Crystal record: TaTeS3 (Ama2)

TaTeS3 was derived from TaTe4 (P4/mcc) by replacing 75% of the Te by Se in an ordered pattern, then replacing Se by S.

Method
Structure relaxed by PBEsol in our DFT code. Also run on that structure: TASK (VASP). Relaxed separately: the hybrid HSE06 (our DFT code) and the machine-learned potential PET-MAD-S 1.6.

Computing times, on virtual CPUs of a shared AMD EPYC server
Method | k-points | One run
PBEsol (our DFT code) | 6×6×5 | 59 s on 1 CPU
r2SCAN (VASP) | 6×6×5 | not given
TASK (VASP) | 6×6×5 | not given
HSE12 (our DFT code) | 6×6×5 | 2.4 min on 6 CPUs
HSE06 (our DFT code) | 6×6×5 | 83 s on 8 CPUs
PET-MAD-S 1.6 | n/a | under 1 s on 1 CPU
One run is the wall time to compute the 10-atom cell from scratch, at fixed geometry with those k-points, plus any analysis of its bands, orbitals and charges, which differs between methods.

An atom moved by 0.8 Å as the cell relaxed, so its bonds may not be those that it was built with. The formation energy's elemental references include the S8 molecule. HSE06 tends to make a metal's bands too wide and its moments too large, so a GGA is often nearer to measurement. TASK is a meta-GGA for band gaps, whose exchange depends strongly on the kinetic energy density, with LDA correlation. The density of states is a broadened average over interpolated bands, and can be 20% or more from the value at the Fermi level itself. The k-mesh alone can make changes of about 3% in the density of states, so its trend here is hardly resolved.

Structure
The crystal is orthorhombic (Ama2). Its primitive cell in POSCAR format:
TaTeS3
1.0
6.3161 0.245 0
0.245 6.3161 0
0 0 6.3914
S Te Ta
6 2 2
Direct
0.1502 0.1868 0
0.0085 0.679 0
0.6884 0.106 0
0.106 0.6884 0.5
0.679 0.0085 0.5
0.1868 0.1502 0.5
0.3991 0.8443 0
0.8443 0.3991 0.5
0.9689 0.9689 0.25
0.9689 0.9689 0.75

Stability
At 0 K, PET-MAD-S 1.6 finds almost no stiffness against one strain.

Properties
Method | Formation energy (eV/atom) | Volume per atom (Å³) | Density of states within 0.4 eV of E_F (states/eV per atom)
PBEsol | −0.563 | 25.46 | 0.31
HSE06 | −0.576 | 27.06 | 0.22
PET-MAD-S 1.6 | −0.636 | 27.67 | n/a
TASK | n/a | n/a | 0.25

It has no band gap in PBEsol, and the states at the Fermi level are mainly S p, Te p and Ta d. It has none in HSE12 or HSE06 either.